Relaxed structures: MnPtGe

In MnPtGe, one Pt atom in 12 was replaced by Ni or Ag. All runs used one cell of 36 atoms, in which the atoms and the lattice relaxed.

MnPtGe (P-6m2), spin-polarized, relaxed in r2SCAN:
{"group": "P-6m2", "cell": {"a": 4.271, "c": 2.937}, "sites": [["Ge", "1f", "2/3", "1/3", 0.5], ["Mn", "1a", 0, 0, 0], ["Pt", "1d", "1/3", "2/3", 0.5]]}

Ni substituting for Pt in MnPtGe (P-6m2), 1 in 12, spin-polarized, relaxed in r2SCAN:
{"group": "P-6m2", "cell": {"a": 8.497, "c": 8.818}, "sites": [["Ge", "1e", "2/3", "1/3", 0], ["Ge", "2i", "2/3", "1/3", 0.3302], ["Ge", "3j", 0.159, 0.318, 0], ["Ge", "6n", 0.1662, 0.3324, 0.3313], ["Mn", "1d", "1/3", "2/3", 0.5], ["Mn", "2h", "1/3", "2/3", 0.1637], ["Mn", "3k", 0.3333, 0.1666, 0.5], ["Mn", "6n", 0.3295, 0.1647, 0.1645], ["Ni", "1a", 0, 0, 0], ["Pt", "2g", 0, 0, 0.3302], ["Pt", "3j", 0.0042, 0.5021, 0], ["Pt", "6n", 0.0003, 0.5001, 0.3329]]}

Ni substituting for Pt in MnPtGe (P-6m2), 1 in 12, spin-polarized, relaxed in PBEsol:
{"group": "P-6m2", "cell": {"a": 8.426, "c": 8.481}, "sites": [["Ge", "1e", "2/3", "1/3", 0], ["Ge", "2i", "2/3", "1/3", 0.3316], ["Ge", "3j", 0.159, 0.3179, 0], ["Ge", "6n", 0.1663, 0.3325, 0.3327], ["Mn", "1d", "1/3", "2/3", 0.5], ["Mn", "2h", "1/3", "2/3", 0.1649], ["Mn", "3k", 0.333, 0.1665, 0.5], ["Mn", "6n", 0.3278, 0.1639, 0.1638], ["Ni", "1a", 0, 0, 0], ["Pt", "2g", 0, 0, 0.3302], ["Pt", "3j", 0.0042, 0.5021, 0], ["Pt", "6n", 0.5, 0, 0.3327]]}

Ag substituting for Pt in MnPtGe (P-6m2), 1 in 12, spin-polarized, relaxed in r2SCAN:
{"group": "P-6m2", "cell": {"a": 8.555, "c": 8.835}, "sites": [["Ag", "1a", 0, 0, 0], ["Ge", "1e", "2/3", "1/3", 0], ["Ge", "2i", "2/3", "1/3", 0.3357], ["Ge", "3j", 0.1704, 0.3408, 0], ["Ge", "6n", 0.1657, 0.3313, 0.329], ["Mn", "1d", "1/3", "2/3", 0.5], ["Mn", "2h", "1/3", "2/3", 0.1674], ["Mn", "3k", 0.3341, 0.1671, 0.5], ["Mn", "6n", 0.3383, 0.1691, 0.1681], ["Pt", "2g", 0, 0, 0.3352], ["Pt", "3j", 0.5013, 0.0026, 0], ["Pt", "6n", 0.0016, 0.5008, 0.334]]}

Ag substituting for Pt in MnPtGe (P-6m2), 1 in 12, spin-polarized, relaxed in PBEsol:
{"group": "P-6m2", "cell": {"a": 8.479, "c": 8.513}, "sites": [["Ag", "1a", 0, 0, 0], ["Ge", "1e", "2/3", "1/3", 0], ["Ge", "2i", "2/3", "1/3", 0.3345], ["Ge", "3j", 0.1698, 0.3395, 0], ["Ge", "6n", 0.166, 0.3319, 0.3317], ["Mn", "1d", "1/3", "2/3", 0.5], ["Mn", "2h", "1/3", "2/3", 0.1673], ["Mn", "3k", 0.335, 0.1675, 0.5], ["Mn", "6n", 0.3354, 0.1677, 0.1676], ["Pt", "2g", 0, 0, 0.3351], ["Pt", "3j", 0.501, 0.002, 0], ["Pt", "6n", 0.0009, 0.5004, 0.3332]]}
